Relaxed structures: CrBr3

Biaxial strain was applied to a sheet of CrBr3 in its plane. Positive strain is tensile. Only the atoms relaxed in the strained cells.

A sheet of CrBr3, +0.5% biaxial strain in its plane, spin-polarized, relaxed in PBE (GPAW):
8
Lattice="6.4673 0 0 -3.2337 5.6009 0 0 0 15.8633" pbc="T T F"
Br 4.14 0 6.496
Br 1.164 2.015 6.496
Br -2.07 3.585 6.496
Cr 3.234 1.867 7.932
Cr 0 3.734 7.932
Br 2.327 0 9.367
Br -1.164 2.015 9.367
Br 2.07 3.585 9.367

A sheet of CrBr3, +1% biaxial strain in its plane, spin-polarized, relaxed in PBE (GPAW):
8
Lattice="6.4995 0 0 -3.2498 5.6287 0 0 0 15.8633" pbc="T T F"
Br 4.153 0 6.5
Br 1.173 2.032 6.5
Br -2.076 3.596 6.5
Cr 3.25 1.876 7.932
Cr 0 3.752 7.932
Br 2.347 0 9.364
Br -1.173 2.032 9.364
Br 2.076 3.596 9.364

A sheet of CrBr3, +1.5% biaxial strain in its plane, spin-polarized, relaxed in PBE (GPAW):
8
Lattice="6.5317 0 0 -3.2658 5.6566 0 0 0 15.8633" pbc="T T F"
Br 4.165 0 6.503
Br 1.183 2.049 6.503
Br -2.083 3.607 6.503
Cr 3.266 1.886 7.932
Cr 0 3.771 7.932
Br 2.367 0 9.36
Br -1.183 2.049 9.36
Br 2.083 3.607 9.36
